Computed properties of Y4SbS3 (Cmmm)

Y4SbS3 was built from Y4NS3 (Cmmm) by replacing N by Sb.

r2SCAN: meta-GGA DFT (our DFT code), gave the structure
HSE06: hybrid DFT (our DFT code), relaxed for itself
PBEsol: plane-wave DFT (our DFT code), relaxed for itself

Computing times, on virtual CPUs of a shared AMD EPYC server
Method | k-points | One run
r2SCAN (our DFT code) | 6×6×10 | 61 s on 1 CPU
PBEsol (our DFT code) | 6×6×10 | 35 s on 1 CPU
MS-B86bl (VASP) | 6×6×10 | not given
rSCAN (VASP) | 6×6×10 | not given
HISS (our DFT code) | 5×5×8 | 58 s on 4 CPUs
HSE06 (our DFT code) | 5×5×8 | 59 s on 4 CPUs
One run is the wall time to compute the 8-atom cell from scratch, at fixed geometry with those k-points, plus any analysis of its bands, orbitals and charges, which differs between methods.

The formation energy's elemental references include the S8 molecule. The resistivity is only the part that phonons cause in a perfect, ordered crystal, by the Boltzmann equation with harmonic phonons and no thermal expansion. In tests, half of 74 compounds measured 1.1 to 2 times r2SCAN's value, or 1.2 to 2.1 times PBEsol's, in part from their defects. A quarter measured more, carbides often several times as much, and a few about a third less than was computed. The mean over directions is the inverse of the mean conductivity, and is near a polycrystal's value. HSE06 tends to make a metal's bands too wide and its moments too large, so a GGA is often nearer to measurement.

data_Y4SbS3
_symmetry_space_group_name_H-M 'Cmmm'
_symmetry_Int_Tables_number 65
_cell_length_a 8.113
_cell_length_b 11.422
_cell_length_c 4.023
_cell_angle_alpha 90
_cell_angle_beta 90
_cell_angle_gamma 90
loop_
_atom_site_label
_atom_site_fract_x
_atom_site_fract_y
_atom_site_fract_z
Sb1 0 0.5 0.5
S1 0 0 0.5
S2 0.25 0.25 0
Y1 0.2275 0 0
Y2 0 0.2393 0.5

At 0 K, r2SCAN finds no imaginary vibration in a supercell of 128 atoms.

Formation energy (eV/atom): r2SCAN gives −2.033, HSE06 gives −1.963, PBEsol gives −1.871
Volume per atom (Å³): r2SCAN gives 23.30, HSE06 gives 23.04, PBEsol gives 22.42
Resistivity from phonons at 300 K (mean over directions), in μΩ cm: r2SCAN gives 48.4, PBEsol gives 39.9
Bulk modulus (GPa): HSE06 gives 87, PBEsol gives 90

It has no band gap in r2SCAN, and the states at the Fermi level are mainly Y d. It has none in HISS or HSE06 either.